Relaxed structures: GdS

One point defect at a time was put into GdS: S vacancy; Gd vacancy; S interstitial. The perfect cell has 32 atoms. Its lattice was held, and the atoms relaxed.

A neutral S vacancy in GdS (Fm-3m), 32-atom cell, spin-polarized, not the ground state, relaxed in PBEsol:
{"group": "Im-3m", "cell": {"a": 11.047}, "sites": [["Gd", "8c", 0.25, 0.25, 0.25], ["Gd", "12d", 0, 0.25, 0.5], ["Gd", "12e", 0, 0, 0.2532], ["S", "6b", 0, 0, 0.5], ["S", "24h", 0, 0.2497, 0.2497]]}

A neutral Gd vacancy in GdS (Fm-3m), 32-atom cell, spin-polarized, not the ground state, relaxed in PBEsol:
{"group": "Im-3m", "cell": {"a": 11.047}, "sites": [["Gd", "6b", 0, 0, 0.5], ["Gd", "24h", 0, 0.2494, 0.2494], ["S", "8c", 0.25, 0.25, 0.25], ["S", "12d", 0, 0.25, 0.5], ["S", "12e", 0, 0, 0.249]]}

A neutral S interstitial in GdS (Fm-3m), 32-atom cell, spin-polarized, not the ground state, relaxed in PBEsol:
{"group": "I-43m", "cell": {"a": 11.047}, "sites": [["Gd", "8c", 0.1302, 0.1302, 0.1302], ["Gd", "24g", 0.12, 0.3747, 0.3747], ["S", "2a", 0, 0, 0], ["S", "8c", 0.1412, 0.1412, 0.8588], ["S", "24g", 0.1242, 0.1242, 0.374]]}
